Relaxed structures: InGaZnO4

In InGaZnO4, one Ga atom in 7 was replaced by Li or Fe. All runs used one cell of 49 atoms, in which the atoms and the lattice relaxed.

Li substituting for Ga in InGaZnO4 (R3m), 1 in 7, spin-polarized, relaxed in r2SCAN:
{"group": "R3", "cell": {"a": 8.79, "c": 25.491}, "sites": [["Ga", "9b", 0.047, 0.8106, 0.2414], ["Ga", "9b", 0.1412, 0.4285, 0.5741], ["In", "3a", 0, 0, 0.3636], ["In", "9b", 0.0485, 0.8097, 0.0249], ["In", "9b", 0.1454, 0.4316, 0.3584], ["Li", "3a", 0, 0, 0.5751], ["O", "3a", 0, 0, 0.0649], ["O", "3a", 0, 0, 0.239], ["O", "3a", 0, 0, 0.4878], ["O", "3a", 0, 0, 0.6522], ["O", "9b", 0.0429, 0.8082, 0.1629], ["O", "9b", 0.0458, 0.808, 0.9069], ["O", "9b", 0.0479, 0.8131, 0.3178], ["O", "9b", 0.0481, 0.8067, 0.7328], ["O", "9b", 0.1349, 0.4171, 0.2343], ["O", "9b", 0.1382, 0.4242, 0.0687], ["O", "9b", 0.1404, 0.4267, 0.65], ["O", "9b", 0.1461, 0.4325, 0.4964], ["Zn", "3a", 0, 0, 0.142], ["Zn", "9b", 0.0478, 0.8094, 0.8091], ["Zn", "9b", 0.1434, 0.4284, 0.1474]]}

Li substituting for Ga in InGaZnO4 (R3m), 1 in 7, spin-polarized, relaxed in PBEsol:
{"group": "R3", "cell": {"a": 8.795, "c": 25.51}, "sites": [["Ga", "9b", 0.0479, 0.8109, 0.67], ["Ga", "9b", 0.1405, 0.4281, 0.0027], ["In", "3a", 0, 0, 0.7922], ["In", "9b", 0.0485, 0.8097, 0.4537], ["In", "9b", 0.1453, 0.4315, 0.7871], ["Li", "3a", 0, 0, 0.0034], ["O", "3a", 0, 0, 0.0808], ["O", "3a", 0, 0, 0.4938], ["O", "3a", 0, 0, 0.6674], ["O", "3a", 0, 0, 0.9164], ["O", "9b", 0.0432, 0.8083, 0.5912], ["O", "9b", 0.0455, 0.8076, 0.3351], ["O", "9b", 0.0478, 0.8128, 0.7465], ["O", "9b", 0.0481, 0.8068, 0.1616], ["O", "9b", 0.1357, 0.4183, 0.6628], ["O", "9b", 0.1381, 0.4243, 0.4972], ["O", "9b", 0.1407, 0.427, 0.0787], ["O", "9b", 0.146, 0.4325, 0.9247], ["Zn", "3a", 0, 0, 0.5707], ["Zn", "9b", 0.0476, 0.8091, 0.2379], ["Zn", "9b", 0.1436, 0.4288, 0.5758]]}

Li substituting for Ga in InGaZnO4 (R3m), 1 in 7, spin-polarized, relaxed in r2SCAN+rVV10:
{"group": "R3", "cell": {"a": 8.767, "c": 25.408}, "sites": [["Ga", "9b", 0.0464, 0.2386, 0.0926], ["Ga", "9b", 0.1439, 0.7138, 0.4252], ["In", "3a", 0, 0, 0.636], ["In", "9b", 0.0471, 0.235, 0.3083], ["In", "9b", 0.1431, 0.7153, 0.6418], ["Li", "3a", 0, 0, 0.4249], ["O", "3a", 0, 0, 0.3481], ["O", "3a", 0, 0, 0.5126], ["O", "3a", 0, 0, 0.761], ["O", "3a", 0, 0, 0.935], ["O", "9b", 0.047, 0.2341, 0.1704], ["O", "9b", 0.047, 0.2401, 0.0167], ["O", "9b", 0.0474, 0.2428, 0.5978], ["O", "9b", 0.051, 0.2484, 0.4325], ["O", "9b", 0.14, 0.7148, 0.9338], ["O", "9b", 0.1414, 0.7127, 0.7597], ["O", "9b", 0.1415, 0.7094, 0.5038], ["O", "9b", 0.1468, 0.7147, 0.3488], ["Zn", "3a", 0, 0, 0.858], ["Zn", "9b", 0.0485, 0.2385, 0.5191], ["Zn", "9b", 0.1428, 0.7145, 0.8575]]}

Li substituting for Ga in InGaZnO4 (R3m), 1 in 7, spin-polarized, relaxed in HSE06:
{"group": "R3", "cell": {"a": 8.799, "c": 25.551}, "sites": [["Ga", "9b", 0.0444, 0.8094, 0.2409], ["Ga", "9b", 0.1436, 0.4304, 0.5739], ["In", "3a", 0, 0, 0.3608], ["In", "9b", 0.0491, 0.8098, 0.0246], ["In", "9b", 0.1459, 0.4322, 0.3585], ["Li", "3a", 0, 0, 0.5765], ["O", "3a", 0, 0, 0.0643], ["O", "3a", 0, 0, 0.2401], ["O", "3a", 0, 0, 0.4936], ["O", "3a", 0, 0, 0.6528], ["O", "9b", 0.0452, 0.8096, 0.1639], ["O", "9b", 0.0466, 0.8092, 0.9071], ["O", "9b", 0.0487, 0.8058, 0.7325], ["O", "9b", 0.0489, 0.8116, 0.317], ["O", "9b", 0.1355, 0.4182, 0.2362], ["O", "9b", 0.1402, 0.4262, 0.6498], ["O", "9b", 0.1407, 0.4273, 0.0672], ["O", "9b", 0.1444, 0.4307, 0.4971], ["Zn", "3a", 0, 0, 0.1416], ["Zn", "9b", 0.0477, 0.8089, 0.809], ["Zn", "9b", 0.1435, 0.4288, 0.1458]]}

Li substituting for Ga in InGaZnO4 (R3m), 1 in 7, spin-polarized, relaxed in r2SCAN0:
{"group": "R3", "cell": {"a": 8.733, "c": 25.397}, "sites": [["Ga", "9b", 0.0435, 0.8089, 0.2408], ["Ga", "9b", 0.1445, 0.4306, 0.5739], ["In", "3a", 0, 0, 0.3602], ["In", "9b", 0.0491, 0.8099, 0.0246], ["In", "9b", 0.1458, 0.4321, 0.3586], ["Li", "3a", 0, 0, 0.5764], ["O", "3a", 0, 0, 0.0645], ["O", "3a", 0, 0, 0.24], ["O", "3a", 0, 0, 0.4946], ["O", "3a", 0, 0, 0.6527], ["O", "9b", 0.0464, 0.81, 0.1641], ["O", "9b", 0.0472, 0.8099, 0.9069], ["O", "9b", 0.0486, 0.8058, 0.7327], ["O", "9b", 0.0488, 0.8111, 0.3167], ["O", "9b", 0.1358, 0.4186, 0.2372], ["O", "9b", 0.1408, 0.4263, 0.6496], ["O", "9b", 0.1409, 0.4275, 0.0668], ["O", "9b", 0.1438, 0.4297, 0.4973], ["Zn", "3a", 0, 0, 0.1417], ["Zn", "9b", 0.0479, 0.8089, 0.8091], ["Zn", "9b", 0.1444, 0.43, 0.145]]}

Fe substituting for Ga in InGaZnO4 (R3m), 1 in 7, spin-polarized, relaxed in r2SCAN:
{"group": "R3", "cell": {"a": 8.764, "c": 25.801}, "sites": [["Fe", "3a", 0, 0, 0.2832], ["Ga", "9b", 0.0467, 0.2373, 0.9497], ["Ga", "9b", 0.1431, 0.7138, 0.2829], ["In", "3a", 0, 0, 0.4989], ["In", "9b", 0.0476, 0.2381, 0.1653], ["In", "9b", 0.1429, 0.7142, 0.4991], ["O", "3a", 0, 0, 0.2061], ["O", "3a", 0, 0, 0.361], ["O", "3a", 0, 0, 0.6168], ["O", "3a", 0, 0, 0.7912], ["O", "9b", 0.0474, 0.2381, 0.0261], ["O", "9b", 0.0476, 0.2382, 0.874], ["O", "9b", 0.0478, 0.2384, 0.458], ["O", "9b", 0.0482, 0.2408, 0.2836], ["O", "9b", 0.1421, 0.7144, 0.7909], ["O", "9b", 0.1424, 0.7136, 0.617], ["O", "9b", 0.1428, 0.7144, 0.2072], ["O", "9b", 0.1431, 0.7144, 0.3593], ["Zn", "3a", 0, 0, 0.7148], ["Zn", "9b", 0.0479, 0.2388, 0.3816], ["Zn", "9b", 0.1424, 0.714, 0.7146]]}

Fe substituting for Ga in InGaZnO4 (R3m), 1 in 7, spin-polarized, relaxed in PBEsol:
{"group": "R3", "cell": {"a": 8.771, "c": 25.795}, "sites": [["Fe", "3a", 0, 0, 0.426], ["Ga", "9b", 0.0469, 0.2377, 0.0926], ["Ga", "9b", 0.1431, 0.7141, 0.4258], ["In", "3a", 0, 0, 0.6418], ["In", "9b", 0.0475, 0.2379, 0.308], ["In", "9b", 0.1429, 0.7142, 0.6418], ["O", "3a", 0, 0, 0.3489], ["O", "3a", 0, 0, 0.504], ["O", "3a", 0, 0, 0.7598], ["O", "3a", 0, 0, 0.9339], ["O", "9b", 0.0475, 0.2384, 0.1692], ["O", "9b", 0.0477, 0.2384, 0.6008], ["O", "9b", 0.0477, 0.2383, 0.0167], ["O", "9b", 0.0479, 0.2395, 0.4265], ["O", "9b", 0.1419, 0.7145, 0.9336], ["O", "9b", 0.1425, 0.7137, 0.7601], ["O", "9b", 0.1427, 0.7146, 0.35], ["O", "9b", 0.1433, 0.7149, 0.5024], ["Zn", "3a", 0, 0, 0.8576], ["Zn", "9b", 0.0476, 0.2382, 0.5245], ["Zn", "9b", 0.1423, 0.7141, 0.8573]]}

Fe substituting for Ga in InGaZnO4 (R3m), 1 in 7, spin-polarized, relaxed in r2SCAN+rVV10:
{"group": "R3", "cell": {"a": 8.741, "c": 25.731}, "sites": [["Fe", "3a", 0, 0, 0.7167], ["Ga", "9b", 0.0471, 0.8097, 0.3837], ["Ga", "9b", 0.1427, 0.4293, 0.717], ["In", "3a", 0, 0, 0.5011], ["In", "9b", 0.0475, 0.8096, 0.1676], ["In", "9b", 0.1428, 0.4286, 0.5014], ["O", "3a", 0, 0, 0.2089], ["O", "3a", 0, 0, 0.3832], ["O", "3a", 0, 0, 0.6389], ["O", "3a", 0, 0, 0.7939], ["O", "9b", 0.0469, 0.8091, 0.0497], ["O", "9b", 0.0477, 0.8097, 0.3073], ["O", "9b", 0.0477, 0.8095, 0.4594], ["O", "9b", 0.0478, 0.8088, 0.8758], ["O", "9b", 0.1407, 0.4258, 0.3831], ["O", "9b", 0.1426, 0.4286, 0.6405], ["O", "9b", 0.1427, 0.4282, 0.2088], ["O", "9b", 0.1427, 0.4284, 0.7927], ["Zn", "3a", 0, 0, 0.2852], ["Zn", "9b", 0.0473, 0.8091, 0.9521], ["Zn", "9b", 0.1424, 0.4278, 0.285]]}

Fe substituting for Ga in InGaZnO4 (R3m), 1 in 7, spin-polarized, relaxed in HSE06:
{"group": "R3", "cell": {"a": 8.764, "c": 25.827}, "sites": [["Fe", "3a", 0, 0, 0.5741], ["Ga", "9b", 0.0471, 0.8098, 0.241], ["Ga", "9b", 0.1427, 0.4294, 0.5743], ["In", "3a", 0, 0, 0.358], ["In", "9b", 0.0475, 0.8095, 0.0246], ["In", "9b", 0.1428, 0.4285, 0.3583], ["O", "3a", 0, 0, 0.0656], ["O", "3a", 0, 0, 0.2405], ["O", "3a", 0, 0, 0.4966], ["O", "3a", 0, 0, 0.6511], ["O", "9b", 0.0469, 0.809, 0.907], ["O", "9b", 0.0476, 0.8097, 0.1647], ["O", "9b", 0.0477, 0.8094, 0.3167], ["O", "9b", 0.0477, 0.8089, 0.7325], ["O", "9b", 0.1409, 0.426, 0.2404], ["O", "9b", 0.1427, 0.4286, 0.4979], ["O", "9b", 0.1427, 0.4283, 0.0655], ["O", "9b", 0.1427, 0.4285, 0.65], ["Zn", "3a", 0, 0, 0.1422], ["Zn", "9b", 0.0474, 0.8091, 0.8091], ["Zn", "9b", 0.1423, 0.4278, 0.1421]]}

Fe substituting for Ga in InGaZnO4 (R3m), 1 in 7, spin-polarized, relaxed in r2SCAN0:
{"group": "R3", "cell": {"a": 8.703, "c": 25.633}, "sites": [["Fe", "3a", 0, 0, 0.0026], ["Ga", "9b", 0.0469, 0.8098, 0.6695], ["Ga", "9b", 0.1427, 0.4296, 0.0028], ["In", "3a", 0, 0, 0.7867], ["In", "9b", 0.0475, 0.8095, 0.4532], ["In", "9b", 0.1427, 0.4284, 0.7869], ["O", "3a", 0, 0, 0.0795], ["O", "3a", 0, 0, 0.4942], ["O", "3a", 0, 0, 0.669], ["O", "3a", 0, 0, 0.925], ["O", "9b", 0.0468, 0.809, 0.3356], ["O", "9b", 0.0473, 0.8095, 0.5932], ["O", "9b", 0.0476, 0.8095, 0.7452], ["O", "9b", 0.0477, 0.809, 0.1611], ["O", "9b", 0.1402, 0.4252, 0.6688], ["O", "9b", 0.1427, 0.4282, 0.4942], ["O", "9b", 0.1427, 0.4285, 0.0785], ["O", "9b", 0.1428, 0.4288, 0.9265], ["Zn", "3a", 0, 0, 0.5708], ["Zn", "9b", 0.0473, 0.8092, 0.2377], ["Zn", "9b", 0.1421, 0.4275, 0.5708]]}
